Relaxed structures: B4N3P

In B4N3P, every P atom was replaced by As or Sb. Each began in the structure of B4N3P, and the atoms and the lattice relaxed within its symmetry.

B4N3Sb (P-6m2), unstable to distortion according to a learned potential, relaxed in PBE+D3(BJ) (ABINIT):
{"group": "P-6m2", "cell": {"a": 2.99, "c": 13.187}, "sites": [["B", "1a", 0, 0, 0], ["B", "1b", 0, 0, 0.5], ["B", "2g", 0, 0, 0.248], ["N", "1f", "2/3", "1/3", 0.5], ["N", "2h", "1/3", "2/3", 0.2482], ["Sb", "1e", "2/3", "1/3", 0]]}

B4N3As (P-6m2), held on the lattice of B4N3P, relaxed in PBE+D3(BJ) (ABINIT):
{"group": "P-6m2", "cell": {"a": 2.72, "c": 13.383}, "sites": [["As", "1e", "2/3", "1/3", 0], ["B", "1a", 0, 0, 0], ["B", "1b", 0, 0, 0.5], ["B", "2g", 0, 0, 0.2459], ["N", "1f", "2/3", "1/3", 0.5], ["N", "2h", "1/3", "2/3", 0.2463]]}
